Relaxed structures: Sr2RuO2S2

Biaxial strain was applied to Sr2RuO2S2 in the (110) plane. Positive strain is tensile. Indices refer to the conventional cell of the ordered crystal (I4/mmm). The atoms and the rest of the lattice relaxed, so that the only stress is the imposed one.

Sr2RuO2S2 (I4/mmm), -1.5% biaxial strain in the (110) plane, spin-polarized, relaxed in PBEsol (VASP):
{"group": "Fmmm", "cell": {"a": 5.613, "b": 5.73, "c": 14.445}, "sites": [["O", "8e", 0.25, 0.25, 0], ["Ru", "4a", 0, 0, 0], ["S", "8i", 0, 0, 0.167], ["Sr", "8i", 0, 0, 0.3729]]}

Sr2RuO2S2 (I4/mmm), -0.75% biaxial strain in the (110) plane, spin-polarized, relaxed in PBEsol (VASP):
{"group": "Fmmm", "cell": {"a": 5.656, "b": 5.714, "c": 14.555}, "sites": [["O", "8e", 0.25, 0.25, 0], ["Ru", "4a", 0, 0, 0], ["S", "8i", 0, 0, 0.1662], ["Sr", "8i", 0, 0, 0.3731]]}

Sr2RuO2S2 (I4/mmm), +0.75% biaxial strain in the (110) plane, spin-polarized, relaxed in PBEsol (VASP):
{"group": "Fmmm", "cell": {"a": 5.684, "b": 5.741, "c": 14.775}, "sites": [["O", "8e", 0.25, 0.25, 0], ["Ru", "4a", 0, 0, 0], ["S", "8i", 0, 0, 0.1646], ["Sr", "8i", 0, 0, 0.3738]]}

Sr2RuO2S2 (I4/mmm), +1.5% biaxial strain in the (110) plane, spin-polarized, relaxed in PBEsol (VASP):
{"group": "Fmmm", "cell": {"a": 5.67, "b": 5.784, "c": 14.885}, "sites": [["O", "8e", 0.25, 0.25, 0], ["Ru", "4a", 0, 0, 0], ["S", "8i", 0, 0, 0.1637], ["Sr", "8i", 0, 0, 0.3743]]}

Sr2RuO2S2 (I4/mmm), +1.5% biaxial strain in the (110) plane, other dimensions held, spin-polarized, relaxed in PBEsol (VASP):
{"group": "Fmmm", "cell": {"a": 5.698, "b": 5.784, "c": 14.885}, "sites": [["O", "8e", 0.25, 0.25, 0], ["Ru", "4a", 0, 0, 0], ["S", "8i", 0, 0, 0.1635], ["Sr", "8i", 0, 0, 0.3745]]}
